Relaxed structures: Ca2Ga7Ge

One point defect at a time was put into Ca2Ga7Ge: Ga vacancy (site 1 of 5); Ga interstitial. The perfect cell has 30 atoms. Its lattice was held, and the atoms relaxed.

Ca2Ga7Ge (P-4m2), relaxed in r2SCAN:
{"group": "P-4m2", "cell": {"a": 4.404, "c": 10.405}, "sites": [["Ca", "2g", 0, 0.5, 0.7517], ["Ga", "1a", 0, 0, 0], ["Ga", "1b", 0.5, 0.5, 0], ["Ga", "1c", 0.5, 0.5, 0.5], ["Ga", "2g", 0, 0.5, 0.1331], ["Ga", "2g", 0, 0.5, 0.3677], ["Ge", "1d", 0, 0, 0.5]]}

A neutral Ga vacancy (site 1 of 5) in Ca2Ga7Ge (P-4m2), 30-atom cell, relaxed in r2SCAN:
{"group": "C222", "cell": {"a": 6.228, "b": 18.683, "c": 10.405}, "sites": [["Ca", "4k", 0.25, 0.25, 0.7559], ["Ca", "8l", 0.2494, 0.4161, 0.2439], ["Ga", "2b", 0, 0.5, 0], ["Ga", "2c", 0, 0.5, 0.5], ["Ga", "4g", 0, 0.1624, 0], ["Ga", "4g", 0, 0.3365, 0], ["Ga", "4h", 0, 0.1661, 0.5], ["Ga", "4k", 0.25, 0.25, 0.1282], ["Ga", "4k", 0.25, 0.25, 0.3655], ["Ga", "8l", 0.2401, 0.0783, 0.8732], ["Ga", "8l", 0.2496, 0.0835, 0.6366], ["Ge", "2d", 0, 0, 0.5], ["Ge", "4h", 0, 0.333, 0.5]]}

A neutral Ga vacancy (site 1 of 5) in Ca2Ga7Ge (P-4m2), 30-atom cell, relaxed in PBEsol:
{"group": "C222", "cell": {"a": 6.19, "b": 18.569, "c": 10.397}, "sites": [["Ca", "4k", 0.25, 0.25, 0.757], ["Ca", "8l", 0.2446, 0.4152, 0.2483], ["Ga", "2b", 0, 0.5, 0], ["Ga", "2c", 0, 0.5, 0.5], ["Ga", "4g", 0, 0.1642, 0], ["Ga", "4g", 0, 0.34, 0], ["Ga", "4h", 0, 0.1659, 0.5], ["Ga", "4k", 0.25, 0.25, 0.1274], ["Ga", "4k", 0.25, 0.25, 0.3652], ["Ga", "8l", 0.2203, 0.0722, 0.877], ["Ga", "8l", 0.2486, 0.0834, 0.6394], ["Ge", "2d", 0, 0, 0.5], ["Ge", "4h", 0, 0.3336, 0.5]]}

A neutral Ga interstitial in Ca2Ga7Ge (P-4m2), 30-atom cell, relaxed in r2SCAN:
31
Lattice="-4.4036 -4.4036 0 -8.8073 4.4036 0 0 0 -10.4047" pbc="T T T"
Ga -6.612 -2.288 -10.399
Ga -2.307 -2.271 -10.401
Ga -8.812 4.251 -10.366
Ga -8.636 0.008 -10.222
Ga -11.004 -0.129 -9.024
Ga -6.219 -0.106 -9.024
Ga -2.245 -0.044 -9.018
Ca -4.435 -2.44 -7.788
Ca -8.332 -2.003 -7.773
Ga -6.869 2.023 -7.767
Ca -9.596 2.119 -7.724
Ga -11.16 -0.124 -6.473
Ga -6.22 -0.087 -6.477
Ga -2.354 -0.055 -6.525
Ge -8.664 0.019 -5.355
Ga -6.555 -2.293 -5.152
Ga -2.319 -2.287 -5.111
Ga -6.537 2.146 -5.054
Ge -8.973 4.217 -5.145
Ge -4.266 0.008 -4.912
Ga -4.448 -2.387 -3.773
Ga -8.715 -2.033 -3.793
Ga -8.861 2.034 -3.812
Ca -11.074 -0.107 -2.564
Ca -2.212 -0.107 -2.556
Ca -6.52 0.002 -2.565
Ga -8.779 -2.102 -1.359
Ga -4.471 -2.342 -1.344
Ga -8.908 2.066 -1.349
Ga -4.262 -0.012 -0.161
Ga -6.604 2.12 -0.079

A neutral Ga interstitial in Ca2Ga7Ge (P-4m2), 30-atom cell, relaxed in PBEsol:
31
Lattice="-4.3768 -4.3768 0 -8.7537 4.3768 0 0 0 -10.3966" pbc="T T T"
Ga -6.547 -2.305 -10.368
Ga -8.846 4.214 -10.295
Ga -8.527 0.117 -10.077
Ga -10.974 -0.159 -9.022
Ga -6.004 -0.164 -9.017
Ga -2.425 -0.102 -9.008
Ca -8.322 -1.913 -7.768
Ga -6.925 1.893 -7.798
Ca -4.476 -2.587 -7.745
Ca -9.626 2.149 -7.715
Ga -11.065 -0.165 -6.484
Ga -6.015 -0.115 -6.472
Ga -2.485 -0.096 -6.506
Ge -8.522 0.116 -5.461
Ga -6.546 -2.287 -5.171
Ge -8.94 4.153 -5.193
Ga -2.335 -2.325 -5.095
Ga -6.472 2.14 -5.035
Ge -4.236 0.049 -4.738
Ga -4.465 -2.434 -3.776
Ga -8.654 -1.871 -3.799
Ga -8.815 2.01 -3.803
Ca -2.14 -0.158 -2.557
Ca -6.459 0.053 -2.569
Ca -11.029 -0.081 -2.541
Ga -4.436 -2.35 -1.353
Ga -8.65 -1.907 -1.364
Ga -8.791 2.071 -1.33
Ga -4.242 0.066 -0.353
Ga -6.46 2.105 -0.099
Ga -11.038 2.071 -0.014
